Relaxed structures: BN

Hydrostatic pressure was applied to BN. The atoms and the lattice relaxed at each pressure.

BN (F-43m), at 4 GPa, relaxed in WC (GPAW):
{"group": "F-43m", "cell": {"a": 3.592}, "sites": [["B", "4a", 0, 0, 0], ["N", "4d", 0.25, 0.25, 0.75]]}

BN (F-43m), at 4 GPa, relaxed in r2SCAN+D3(BJ) (GPAW):
{"group": "F-43m", "cell": {"a": 3.588}, "sites": [["B", "4a", 0, 0, 0], ["N", "4d", 0.25, 0.25, 0.75]]}

BN (F-43m), at 8 GPa, relaxed in WC (GPAW):
{"group": "F-43m", "cell": {"a": 3.58}, "sites": [["B", "4a", 0, 0, 0], ["N", "4d", 0.25, 0.25, 0.75]]}

BN (F-43m), at 8 GPa, relaxed in r2SCAN+D3(BJ) (GPAW):
{"group": "F-43m", "cell": {"a": 3.576}, "sites": [["B", "4a", 0, 0, 0], ["N", "4d", 0.25, 0.25, 0.75]]}

BN (F-43m), at 16 GPa, relaxed in WC (GPAW):
{"group": "F-43m", "cell": {"a": 3.558}, "sites": [["B", "4a", 0, 0, 0], ["N", "4d", 0.25, 0.25, 0.75]]}

BN (F-43m), at 16 GPa, relaxed in r2SCAN+D3(BJ) (GPAW):
{"group": "F-43m", "cell": {"a": 3.555}, "sites": [["B", "4a", 0, 0, 0], ["N", "4d", 0.25, 0.25, 0.75]]}

BN (F-43m), at 16 GPa, relaxed in PBE (CP2K):
{"group": "F-43m", "cell": {"a": 3.578}, "sites": [["B", "4a", 0, 0, 0], ["N", "4d", 0.25, 0.25, 0.75]]}
